Relaxed structures: Ru3PdAl4

One point defect at a time was put into Ru3PdAl4: Ru-on-Al antisite (next to 6 Al and 8 Ru); Al vacancy (next to 6 Al, 2 Pd and 6 Ru); Pd-on-Al antisite (next to 6 Al, 2 Pd and 6 Ru). The perfect cell has 32 atoms. Its lattice was held, and the atoms relaxed.

Ru3PdAl4 (Pmmm), relaxed in PBEsol:
{"group": "Pmmm", "cell": {"a": 3.022, "b": 4.19, "c": 8.412}, "sites": [["Al", "1f", 0.5, 0.5, 0], ["Al", "1h", 0.5, 0.5, 0.5], ["Al", "2s", 0.5, 0, 0.241], ["Pd", "1c", 0, 0, 0.5], ["Ru", "1a", 0, 0, 0], ["Ru", "2r", 0, 0.5, 0.2563]]}

Ru3PdAl4 (Pmmm), relaxed in r2SCAN+D3(BJ):
{"group": "Pmmm", "cell": {"a": 3.019, "b": 4.175, "c": 8.389}, "sites": [["Al", "1f", 0.5, 0.5, 0], ["Al", "1h", 0.5, 0.5, 0.5], ["Al", "2s", 0.5, 0, 0.2404], ["Pd", "1c", 0, 0, 0.5], ["Ru", "1a", 0, 0, 0], ["Ru", "2r", 0, 0.5, 0.2567]]}

A neutral Ru-on-Al antisite (next to 6 Al and 8 Ru) in Ru3PdAl4 (Pmmm), 32-atom cell, relaxed in r2SCAN:
{"group": "Fmmm", "cell": {"a": 8.388, "b": 12.135, "c": 16.858}, "sites": [["Al", "4b", 0, 0, 0.5], ["Al", "8c", 0, 0.25, 0.25], ["Al", "8h", 0, 0.2466, 0], ["Al", "8i", 0, 0, 0.2509], ["Al", "16j", 0.25, 0.25, 0.1206], ["Al", "16n", 0.2499, 0, 0.1203], ["Pd", "16k", 0.25, 0.1251, 0.25], ["Ru", "4a", 0, 0, 0], ["Ru", "16m", 0, 0.1247, 0.1289], ["Ru", "16m", 0, 0.126, 0.3726], ["Ru", "16o", 0.2495, 0.1253, 0.5]]}

A neutral Ru-on-Al antisite (next to 6 Al and 8 Ru) in Ru3PdAl4 (Pmmm), 32-atom cell, relaxed in PBEsol:
{"group": "Fmmm", "cell": {"a": 8.379, "b": 12.088, "c": 16.824}, "sites": [["Al", "4b", 0, 0, 0.5], ["Al", "8c", 0, 0.25, 0.25], ["Al", "8h", 0, 0.2461, 0], ["Al", "8i", 0, 0, 0.2509], ["Al", "16j", 0.25, 0.25, 0.1209], ["Al", "16n", 0.2496, 0, 0.1204], ["Pd", "16k", 0.25, 0.125, 0.25], ["Ru", "4a", 0, 0, 0], ["Ru", "16m", 0, 0.1247, 0.1288], ["Ru", "16m", 0, 0.1261, 0.3728], ["Ru", "16o", 0.2494, 0.1253, 0.5]]}

A neutral Ru-on-Al antisite (next to 6 Al and 8 Ru) in Ru3PdAl4 (Pmmm), 32-atom cell, relaxed in r2SCAN+D3(BJ):
{"group": "Fmmm", "cell": {"a": 8.35, "b": 12.076, "c": 16.777}, "sites": [["Al", "4b", 0, 0, 0.5], ["Al", "8c", 0, 0.25, 0.25], ["Al", "8h", 0, 0.2467, 0], ["Al", "8i", 0, 0, 0.2509], ["Al", "16j", 0.25, 0.25, 0.1208], ["Al", "16n", 0.25, 0, 0.1205], ["Pd", "16k", 0.25, 0.1251, 0.25], ["Ru", "4a", 0, 0, 0], ["Ru", "16m", 0, 0.1248, 0.1289], ["Ru", "16m", 0, 0.126, 0.3726], ["Ru", "16o", 0.2493, 0.1254, 0.5]]}

A neutral Al vacancy (next to 6 Al, 2 Pd and 6 Ru) in Ru3PdAl4 (Pmmm), 32-atom cell, relaxed in r2SCAN:
{"group": "Fmm2", "cell": {"a": 8.388, "b": 12.135, "c": 16.858}, "sites": [["Al", "4a", 0, 0, 0.0079], ["Al", "4a", 0, 0, 0.5037], ["Al", "4a", 0, 0, 0.745], ["Al", "8b", 0.25, 0.25, 0.1238], ["Al", "8b", 0.25, 0.25, 0.3729], ["Al", "8c", 0, 0.2452, 0.7476], ["Al", "8c", 0, 0.2487, 0.0058], ["Al", "8d", 0.2465, 0, 0.374], ["Al", "8d", 0.2495, 0, 0.6238], ["Pd", "8c", 0, 0.1231, 0.8759], ["Pd", "8c", 0, 0.1249, 0.3742], ["Ru", "8c", 0, 0.1239, 0.1307], ["Ru", "8c", 0, 0.1252, 0.6251], ["Ru", "16e", 0.2453, 0.1226, 0.2509], ["Ru", "16e", 0.2495, 0.1252, 0.9968]]}

A neutral Al vacancy (next to 6 Al, 2 Pd and 6 Ru) in Ru3PdAl4 (Pmmm), 32-atom cell, relaxed in PBEsol:
{"group": "Fmm2", "cell": {"a": 8.379, "b": 12.088, "c": 16.824}, "sites": [["Al", "4a", 0, 0, 0.0074], ["Al", "4a", 0, 0, 0.5034], ["Al", "4a", 0, 0, 0.7456], ["Al", "8b", 0.25, 0.25, 0.1239], ["Al", "8b", 0.25, 0.25, 0.373], ["Al", "8c", 0, 0.2458, 0.748], ["Al", "8c", 0, 0.2488, 0.0054], ["Al", "8d", 0.2461, 0, 0.3737], ["Al", "8d", 0.2498, 0, 0.624], ["Pd", "8c", 0, 0.1231, 0.876], ["Pd", "8c", 0, 0.1247, 0.3739], ["Ru", "8c", 0, 0.1234, 0.1309], ["Ru", "8c", 0, 0.1252, 0.6252], ["Ru", "16e", 0.2453, 0.1228, 0.2506], ["Ru", "16e", 0.2497, 0.1252, 0.997]]}

A neutral Al vacancy (next to 6 Al, 2 Pd and 6 Ru) in Ru3PdAl4 (Pmmm), 32-atom cell, relaxed in r2SCAN+D3(BJ):
{"group": "Fmm2", "cell": {"a": 8.35, "b": 12.076, "c": 16.777}, "sites": [["Al", "4a", 0, 0, 0.0078], ["Al", "4a", 0, 0, 0.5036], ["Al", "4a", 0, 0, 0.7452], ["Al", "8b", 0.25, 0.25, 0.1239], ["Al", "8b", 0.25, 0.25, 0.3728], ["Al", "8c", 0, 0.245, 0.7478], ["Al", "8c", 0, 0.2488, 0.0057], ["Al", "8d", 0.2466, 0, 0.3741], ["Al", "8d", 0.2494, 0, 0.6237], ["Pd", "8c", 0, 0.1232, 0.8759], ["Pd", "8c", 0, 0.1247, 0.374], ["Ru", "8c", 0, 0.1237, 0.1308], ["Ru", "8c", 0, 0.1252, 0.6251], ["Ru", "16e", 0.2449, 0.1224, 0.2508], ["Ru", "16e", 0.2495, 0.1252, 0.9968]]}

A neutral Pd-on-Al antisite (next to 6 Al, 2 Pd and 6 Ru) in Ru3PdAl4 (Pmmm), 32-atom cell, relaxed in r2SCAN:
{"group": "Fmm2", "cell": {"a": 8.388, "b": 12.135, "c": 16.858}, "sites": [["Al", "4a", 0, 0, 0.0042], ["Al", "4a", 0, 0, 0.505], ["Al", "4a", 0, 0, 0.7446], ["Al", "8b", 0.25, 0.25, 0.1239], ["Al", "8b", 0.25, 0.25, 0.3748], ["Al", "8c", 0, 0.2471, 0.2454], ["Al", "8c", 0, 0.2495, 0.5043], ["Al", "8d", 0.2458, 0, 0.3743], ["Al", "8d", 0.2483, 0, 0.6243], ["Pd", "4a", 0, 0, 0.2501], ["Pd", "8c", 0, 0.1237, 0.8745], ["Pd", "8c", 0, 0.1296, 0.3776], ["Ru", "8c", 0, 0.1237, 0.1253], ["Ru", "8c", 0, 0.1259, 0.6252], ["Ru", "16e", 0.2476, 0.126, 0.7521], ["Ru", "16e", 0.2486, 0.1252, 0.9971]]}

A neutral Pd-on-Al antisite (next to 6 Al, 2 Pd and 6 Ru) in Ru3PdAl4 (Pmmm), 32-atom cell, relaxed in PBEsol:
{"group": "Fmm2", "cell": {"a": 8.379, "b": 12.088, "c": 16.824}, "sites": [["Al", "4a", 0, 0, 0.0037], ["Al", "4a", 0, 0, 0.5048], ["Al", "4a", 0, 0, 0.7452], ["Al", "8b", 0.25, 0.25, 0.1239], ["Al", "8b", 0.25, 0.25, 0.3749], ["Al", "8c", 0, 0.2466, 0.2458], ["Al", "8c", 0, 0.2493, 0.5039], ["Al", "8d", 0.2455, 0, 0.3741], ["Al", "8d", 0.2489, 0, 0.6247], ["Pd", "4a", 0, 0, 0.2499], ["Pd", "8c", 0, 0.1238, 0.8745], ["Pd", "8c", 0, 0.1292, 0.3776], ["Ru", "8c", 0, 0.1238, 0.1251], ["Ru", "8c", 0, 0.1259, 0.6253], ["Ru", "16e", 0.2477, 0.126, 0.7519], ["Ru", "16e", 0.2486, 0.1252, 0.9973]]}

A neutral Pd-on-Al antisite (next to 6 Al, 2 Pd and 6 Ru) in Ru3PdAl4 (Pmmm), 32-atom cell, relaxed in r2SCAN+D3(BJ):
{"group": "Fmm2", "cell": {"a": 8.35, "b": 12.076, "c": 16.777}, "sites": [["Al", "4a", 0, 0, 0.004], ["Al", "4a", 0, 0, 0.5048], ["Al", "4a", 0, 0, 0.7448], ["Al", "8b", 0.25, 0.25, 0.1239], ["Al", "8b", 0.25, 0.25, 0.3748], ["Al", "8c", 0, 0.2472, 0.2455], ["Al", "8c", 0, 0.2495, 0.5042], ["Al", "8d", 0.2458, 0, 0.3743], ["Al", "8d", 0.2483, 0, 0.6244], ["Pd", "4a", 0, 0, 0.2502], ["Pd", "8c", 0, 0.1237, 0.8745], ["Pd", "8c", 0, 0.1296, 0.3776], ["Ru", "8c", 0, 0.1237, 0.1252], ["Ru", "8c", 0, 0.1259, 0.6251], ["Ru", "16e", 0.2476, 0.126, 0.7521], ["Ru", "16e", 0.2486, 0.1252, 0.9971]]}
